Crystal record: C6H6In2F2O4 (P-1)

This crystal was derived from C6H6B2F2O4 (P-1) by replacing B by In.

How was it computed?
The geometry is from HSE06+D3 (VASP, 520 eV cutoff) under symmetry constraints. Values from r2SCAN+D3(BJ) (our DFT code) and the machine-learned potential SevenNet-0+D3(BJ) follow a separate relaxation.

Computing times, on virtual CPUs of a shared AMD EPYC server
Method | k-points | One run
HSE06+D3 (VASP) | 3×3×2 | not given
r2SCAN+D3(BJ) (our DFT code) | 4×4×3 | 44 s on 1 CPU
r2SCAN+D4 (our DFT code) | 4×4×3 | 34 s on 1 CPU
TASK (VASP) | 4×4×3 | not given
ωB97X (VASP) | 2×2×2 | not given
HSE06+BSE (VASP) | 6×5×4 | not given
SevenNet-0+D3(BJ) | n/a | under 1 s on 1 CPU
One run is the wall time to compute the 20-atom cell from scratch, at fixed geometry with those k-points, plus any analysis of its bands, orbitals and charges, which differs between methods. Semilocal runs correct the energies, forces and stresses of HSE06+D3 (VASP) for a coarse k-mesh, and a single run's time leaves them out. The time of a method with +BSE in its name includes its semilocal bands and screening, but not the run whose gap it borrows.

The cell's proportions changed by 36% as it relaxed. The formation energy's elemental references include diamond-cubic C. HSE06+D3 (VASP): In tests on layered crystals, this functional mostly had a layer's own lattice within 1%, but put the layers 2 to 3% too far apart. The HSE06+D3 k-mesh is coarse, which can put its gap about 0.05 eV off.

Where are the atoms?
data_C6H6In2F2O4
_symmetry_space_group_name_H-M 'P-1'
_symmetry_Int_Tables_number 2
_cell_length_a 5.23
_cell_length_b 5.266
_cell_length_c 8.655
_cell_angle_alpha 103.97
_cell_angle_beta 92.08
_cell_angle_gamma 101.75
loop_
_atom_site_label
_atom_site_fract_x
_atom_site_fract_y
_atom_site_fract_z
H1 0.1364 0.7855 0.5684
H2 0.2064 0.4252 0.3973
H3 0.8545 0.2782 0.0581
In1 0.6358 0.0086 0.6724
C1 0.4439 0.7114 0.1215
C2 0.698 0.3696 0.028
C3 0.6384 0.577 0.1423
O1 0.6967 0.2111 0.4864
O2 0.119 0.2434 0.3389
F1 0.2155 0.3449 0.7133

What is known of its stability?
At 0 K, rVV10 in our DFT code finds no imaginary vibration at the zone centre.

What does the calculation predict?
Property | HSE06+D3 | r2SCAN+D3(BJ) | SevenNet-0+D3(BJ)
Band gap (eV) | 4.49 | 3.56 | n/a
Formation energy (eV/atom) | n/a | −0.748 | −0.711
Volume per atom (Å³) | 11.28 | 10.69 | 10.79
Bulk modulus (GPa) | n/a | n/a | 23

In HSE06+D3 the gap is direct. ωB97X typically makes a semiconductor's gap 4.2 eV too wide. The hybrid ωB97X in the program VASP disagrees on the band gap, giving 9.36 eV. Excitons were added by the Bethe-Salpeter equation (HSE06+BSE, in VASP), on PBEsol bands moved rigidly to the gap of HSE06+D3. In tests, such excitons' binding energies lay up to 35% above those of published calculations. The ions are held still. In a polar crystal their screening weakens the real binding, at times severalfold if it is well under 1 eV. The equation's k-mesh and limited bands can put its refractive index 5% off, or 10% near the absorption edge. HSE06's gap is often 1 to 3 eV too narrow in a wide-gap crystal, and about 1 eV in a thin film, which puts the excitons too low by as much, and an index up to 15% too high. In HSE06+BSE, the lowest direct exciton's binding energy is 1.17 eV, the lowest bright exciton's energy is 3.32 eV and the mean refractive index at 589 nm is 1.93. The binding energy counts from the smallest direct gap, and that exciton is bright.